Computed properties of TiNb2S4Se2 (P-3m1)

This crystal was derived from TiSn2S4Se2 (P-3m1; itself made from SnS2 by substitution) by replacing Sn by Nb.

Method
We optimised the atoms and lattice with plane-wave PBE+D3(BJ) in GPAW, keeping the symmetry.

Computing times, on virtual CPUs of a shared server
Method | k-points | One run
PBE+D3(BJ) (GPAW) | 11×11×2 | 2.5 min on 2 CPUs
r2SCAN+rVV10 (VASP) | 11×11×2 | not given
HSEsol (VASP) | 6×6×1 | not given
One run is the wall time to compute the 9-atom cell from scratch, at fixed geometry with those k-points, plus any analysis of its bands, orbitals and charges, which differs between methods.

The density of states is a broadened average over interpolated bands, and can be 20% or more from the value at the Fermi level itself. The formation energy's elemental references include the S8 molecule.

Structure
The crystal is trigonal (P-3m1). Its primitive cell in JSON:
{"lattice_angstrom": [[1.6851, -2.9186, 0.0], [1.6851, 2.9186, 0.0], [0.0, 0.0, 17.3874]], "species": ["S", "S", "S", "S", "Ti", "Se", "Se", "Nb", "Nb"], "fractional": [[0.6667, 0.3333, 0.0821], [0.3333, 0.6667, 0.2329], [0.6667, 0.3333, 0.7671], [0.3333, 0.6667, 0.9179], [0.0, 0.0, 0.0], [0.6667, 0.3333, 0.4186], [0.3333, 0.6667, 0.5814], [0.0, 0.0, 0.3197], [0.0, 0.0, 0.6803]]}

Properties
Property | PBE+D3(BJ)
Formation energy (eV/atom) | −1.140
Volume per atom (Å³) | 19.00
Density of states at E_F (states/eV per atom) | 0.49

It has no band gap in PBE+D3(BJ).